Relaxed structures: ZrAl2Si

In ZrAl2Si, one Al atom in 18 was replaced by Cd or Sn. All runs used one cell of 36 atoms, in which the atoms and the lattice relaxed.

ZrAl2Si (I4/mmm), relaxed in SG4 (VASP):
{"group": "I4/mmm", "cell": {"a": 3.827, "c": 8.969}, "sites": [["Al", "4d", 0, 0.5, 0.25], ["Si", "2b", 0, 0, 0.5], ["Zr", "2a", 0, 0, 0]]}

Cd substituting for Al in ZrAl2Si (I4/mmm), 1 in 18, relaxed in r2SCAN (VASP):
{"group": "I-4m2", "cell": {"a": 11.54, "c": 9.08}, "sites": [["Al", "2b", 0, 0, 0.5], ["Al", "8g", 0.1665, 0.1665, 0.5], ["Al", "8g", 0.1687, 0.1687, 0], ["Al", "8i", 0, 0.332, 0.0008], ["Al", "8i", 0, 0.3342, 0.4995], ["Cd", "2a", 0, 0, 0], ["Si", "2c", 0, 0.5, 0.25], ["Si", "8h", 0.1667, 0.3333, 0.75], ["Si", "8i", 0, 0.1669, 0.2538], ["Zr", "2d", 0, 0.5, 0.75], ["Zr", "8h", 0.1667, 0.3333, 0.25], ["Zr", "8i", 0, 0.1691, 0.747]]}

Cd substituting for Al in ZrAl2Si (I4/mmm), 1 in 18, relaxed in PBEsol (VASP):
{"group": "I-4m2", "cell": {"a": 11.496, "c": 9.041}, "sites": [["Al", "2b", 0, 0, 0.5], ["Al", "8g", 0.1666, 0.1666, 0.5], ["Al", "8g", 0.1683, 0.1683, 0], ["Al", "8i", 0, 0.3322, 0.0006], ["Al", "8i", 0, 0.3341, 0.4993], ["Cd", "2a", 0, 0, 0], ["Si", "2c", 0, 0.5, 0.25], ["Si", "8h", 0.1666, 0.3334, 0.75], ["Si", "8i", 0, 0.1668, 0.2521], ["Zr", "2d", 0, 0.5, 0.75], ["Zr", "8h", 0.1667, 0.3333, 0.25], ["Zr", "8i", 0, 0.169, 0.747]]}

Cd substituting for Al in ZrAl2Si (I4/mmm), 1 in 18, relaxed in SG4 (VASP):
{"group": "I-4m2", "cell": {"a": 11.49, "c": 9.03}, "sites": [["Al", "2a", 0, 0, 0], ["Al", "8g", 0.1666, 0.1666, 0], ["Al", "8g", 0.1684, 0.1684, 0.5], ["Al", "8i", 0, 0.3322, 0.5006], ["Al", "8i", 0, 0.3341, 0.9993], ["Cd", "2b", 0, 0, 0.5], ["Si", "2d", 0, 0.5, 0.75], ["Si", "8h", 0.1666, 0.3334, 0.25], ["Si", "8i", 0, 0.1668, 0.7517], ["Zr", "2c", 0, 0.5, 0.25], ["Zr", "8h", 0.1667, 0.3333, 0.75], ["Zr", "8i", 0, 0.169, 0.247]]}

Sn substituting for Al in ZrAl2Si (I4/mmm), 1 in 18, relaxed in r2SCAN (VASP):
{"group": "I-4m2", "cell": {"a": 11.567, "c": 9.057}, "sites": [["Al", "2b", 0, 0, 0.5], ["Al", "8g", 0.1667, 0.1667, 0.5], ["Al", "8g", 0.171, 0.171, 0], ["Al", "8i", 0, 0.3322, 0.0016], ["Al", "8i", 0, 0.3358, 0.5016], ["Si", "2c", 0, 0.5, 0.25], ["Si", "8h", 0.1666, 0.3334, 0.75], ["Si", "8i", 0, 0.1684, 0.2797], ["Sn", "2a", 0, 0, 0], ["Zr", "2d", 0, 0.5, 0.75], ["Zr", "8h", 0.1668, 0.3332, 0.25], ["Zr", "8i", 0, 0.1672, 0.7506]]}

Sn substituting for Al in ZrAl2Si (I4/mmm), 1 in 18, relaxed in PBEsol (VASP):
{"group": "I-4m2", "cell": {"a": 11.522, "c": 9.022}, "sites": [["Al", "2a", 0, 0, 0], ["Al", "8g", 0.1663, 0.1663, 0], ["Al", "8g", 0.171, 0.171, 0.5], ["Al", "8i", 0, 0.3322, 0.5015], ["Al", "8i", 0, 0.3355, 0.0013], ["Si", "2d", 0, 0.5, 0.75], ["Si", "8h", 0.1665, 0.3335, 0.25], ["Si", "8i", 0, 0.1686, 0.773], ["Sn", "2b", 0, 0, 0.5], ["Zr", "2c", 0, 0.5, 0.25], ["Zr", "8h", 0.1668, 0.3332, 0.75], ["Zr", "8i", 0, 0.1672, 0.2505]]}

Sn substituting for Al in ZrAl2Si (I4/mmm), 1 in 18, relaxed in SG4 (VASP):
{"group": "I-4m2", "cell": {"a": 11.515, "c": 9.012}, "sites": [["Al", "2a", 0, 0, 0], ["Al", "8g", 0.1663, 0.1663, 0], ["Al", "8g", 0.171, 0.171, 0.5], ["Al", "8i", 0, 0.3322, 0.5014], ["Al", "8i", 0, 0.3355, 0.0012], ["Si", "2d", 0, 0.5, 0.75], ["Si", "8h", 0.1665, 0.3335, 0.25], ["Si", "8i", 0, 0.1686, 0.7723], ["Sn", "2b", 0, 0, 0.5], ["Zr", "2c", 0, 0.5, 0.25], ["Zr", "8h", 0.1668, 0.3332, 0.75], ["Zr", "8i", 0, 0.1671, 0.2504]]}
